Computed properties of Sn2NTe (Pmm2)

Sn2NTe was modelled from Hf2NS (Pmm2; itself made from TaS by substitution) by replacing S by Te, then replacing Hf by Sn.

How was it computed?
We optimised the atoms and lattice with plane-wave PBE in GPAW, keeping the symmetry. We then ran LAK (VASP) on the result. For comparison we relaxed it with the machine-learned potential SevenNet-l3i5.

Computing times, on virtual CPUs of a shared server
Method | k-points | One run
PBE (GPAW) | 13×13×7 | 2.2 min on 8 CPUs
LAK (VASP) | 13×13×7 | not given
SevenNet-l3i5 | n/a | 1.1 s on 1 CPU
One run is the wall time to compute the 4-atom cell from scratch, at fixed geometry with those k-points, plus any analysis of its bands, orbitals and charges, which differs between methods.

The cell's proportions changed by 51% as it relaxed. A machine-learned potential finds that this structure, once disturbed, distorts and gains at least 188 meV per atom. The density of states is a broadened average over interpolated bands, and can be 20% or more from the value at the Fermi level itself. The Fermi velocity is from interpolated bands, which at times puts it 10 to 20% too low.

What does the calculation predict?
Property | PBE | SevenNet-l3i5 | LAK
Formation energy (eV/atom) | 0.398 | 0.340 | n/a
Volume per atom (Å³) | 23.84 | 22.72 | n/a
Density of states at E_F (states/eV per atom) | 0.38 | n/a | 0.33
Highest phonon at Γ (cm⁻¹) | n/a | 258 | n/a
Mean Fermi velocity (10⁵ m/s) | 7.0 | n/a | 8.0

It has no band gap in PBE, and the states at the Fermi level are mainly Te p and Sn p. With 17×18×9 k-points in place of 13×13×7, PBE gives a mean Fermi velocity of 7.7 × 10⁵ m/s.

What is known of its stability?
At 0 K, local-orbital PBE in the program CP2K finds it unstable, with imaginary vibration at the zone centre (down to 130i cm⁻¹). In PBE it is unstable against its elements.

Where are the atoms?
The crystal is orthorhombic (Pmm2). Its primitive cell in extended XYZ format, in Å:
4
Lattice="3.2459 0 0 0 3.1402 0 0 0 9.3553" pbc="T T T"
N 1.623 1.57 4.838
Te 0 1.57 0.466
Sn 0 0 3.724
Sn 1.623 0 6.565